Relaxed structures: Fe3O4

The amount of Pb in Fe3O4 was varied, by putting it in place of one Fe atom (4-fold site) in cells of 56 and 14 atoms. In each cell the atoms and the lattice relaxed.

Fe3O4 (Fd-3m), spin-polarized, relaxed in LAK (VASP):
{"group": "Fd-3m", "origin": 2, "cell": {"a": 8.507}, "sites": [["Fe", "8a", 0.125, 0.125, 0.125], ["Fe", "16d", 0, 0, 0.5], ["O", "32e", 0.0065, 0.0065, 0.7435]]}

Pb substituting for Fe (4-fold site) in Fe3O4 (Fd-3m), 4.17% Pb, spin-polarized, relaxed in r2SCAN (our DFT code):
{"group": "P-43m", "cell": {"a": 8.522}, "sites": [["Fe", "3c", 0, 0.5, 0.5], ["Fe", "4e", 0.2505, 0.2505, 0.7495], ["Fe", "4e", 0.3769, 0.3769, 0.3769], ["Fe", "12i", 0.1288, 0.1288, 0.3827], ["O", "4e", 0.1535, 0.1535, 0.1535], ["O", "4e", 0.3811, 0.3811, 0.6189], ["O", "12i", 0.1174, 0.1174, 0.6212], ["O", "12i", 0.1342, 0.3727, 0.3727], ["Pb", "1a", 0, 0, 0]]}

Pb substituting for Fe (4-fold site) in Fe3O4 (Fd-3m), 4.17% Pb, spin-polarized, relaxed in PBEsol (our DFT code) (doubtful):
{"group": "P-43m", "cell": {"a": 8.356}, "sites": [["Fe", "3c", 0, 0.5, 0.5], ["Fe", "4e", 0.2488, 0.2488, 0.7512], ["Fe", "4e", 0.3774, 0.3774, 0.3774], ["Fe", "12i", 0.1306, 0.1306, 0.3857], ["O", "4e", 0.1544, 0.1544, 0.1544], ["O", "4e", 0.3784, 0.3784, 0.6216], ["O", "12i", 0.1191, 0.1191, 0.6223], ["O", "12i", 0.1331, 0.3759, 0.3759], ["Pb", "1a", 0, 0, 0]]}

Pb substituting for Fe (4-fold site) in Fe3O4 (Fd-3m), 16.7% Pb, spin-polarized, relaxed in r2SCAN (our DFT code):
{"group": "F-43m", "cell": {"a": 8.69}, "sites": [["Fe", "4b", 0, 0, 0.5], ["Fe", "16e", 0.1261, 0.1261, 0.1261], ["O", "16e", 0.1059, 0.1059, 0.8941], ["O", "16e", 0.131, 0.131, 0.369], ["Pb", "4d", 0.25, 0.25, 0.75]]}

Pb substituting for Fe (4-fold site) in Fe3O4 (Fd-3m), 16.7% Pb, spin-polarized, relaxed in PBEsol (our DFT code):
{"group": "F-43m", "cell": {"a": 8.639}, "sites": [["Fe", "4d", 0.25, 0.25, 0.75], ["Fe", "16e", 0.1231, 0.1231, 0.1231], ["O", "16e", 0.1193, 0.1193, 0.8807], ["O", "16e", 0.1433, 0.1433, 0.3567], ["Pb", "4b", 0, 0, 0.5]]}

Pb substituting for Fe (4-fold site) in Fe3O4 (Fd-3m), 16.7% Pb, spin-polarized, relaxed in LAK (VASP):
{"group": "F-43m", "cell": {"a": 8.818}, "sites": [["Fe", "4d", 0.25, 0.25, 0.75], ["Fe", "16e", 0.1261, 0.1261, 0.1261], ["O", "16e", 0.1176, 0.1176, 0.8824], ["O", "16e", 0.1469, 0.1469, 0.3531], ["Pb", "4b", 0, 0, 0.5]]}
